YScAlN3 (I4mm)

The starting structure is that of ScN (Fm-3m), with 1/3 of the Sc replaced by Al and 1/3 of the Sc replaced by Y in one ordered arrangement.

How was it computed?
We optimised the atoms and lattice with plane-wave PBEsol in Quantum ESPRESSO, keeping the symmetry. We then ran PBE (VASP) on the result. For comparison we relaxed it with the machine-learned potential SevenNet-0+D3(BJ).

Computing times, on virtual CPUs of a shared server
Method | k-points | One run
PBEsol (Quantum ESPRESSO) | 9×9×9 | 3.9 min on 4 CPUs
PBE (VASP) | 9×9×9 | not given
SevenNet-0+D3(BJ) | n/a | 1 s on 1 CPU
One run is the wall time to compute the 6-atom cell from scratch, at fixed geometry with those k-points, plus any analysis of its bands, orbitals and charges, which differs between methods.

A machine-learned potential finds that this structure, once disturbed, distorts and gains at least 48 meV per atom.

Where are the atoms?
data_YScAlN3
_symmetry_space_group_name_H-M 'I4mm'
_symmetry_Int_Tables_number 107
_cell_length_a 3.233
_cell_length_b 3.233
_cell_length_c 13.382
_cell_angle_alpha 90
_cell_angle_beta 90
_cell_angle_gamma 90
loop_
_atom_site_label
_atom_site_fract_x
_atom_site_fract_y
_atom_site_fract_z
N1 0 0 0.8452
N2 0 0 0.15
N3 0 0 0.4952
Al1 0 0 0.9985
Sc1 0 0 0.3461
Y1 0 0 0.6649

Y has 6 N at 2.27 to 2.41 Å; Sc has 6 N at 2.00 to 2.62 Å; Al has 6 N at 2.03 to 2.29 Å.

What is known of its stability?
At 0 K, SevenNet-0+D3(BJ) finds it unstable, with imaginary vibration at the zone centre (down to 225i cm⁻¹).

What does the calculation predict?
Property | Method and value
Band gap (eV) | PBEsol gives 0.28, PBE gives 0.36
Formation energy (eV/atom) | PBEsol gives −1.546, SevenNet-0+D3(BJ) gives −1.576
Volume per atom (Å³) | PBEsol gives 11.65, SevenNet-0+D3(BJ) gives 11.67
Harmonic-mean electron mass (m_e) | PBE gives 0.205
Harmonic-mean hole mass (m_e) | PBE gives 0.40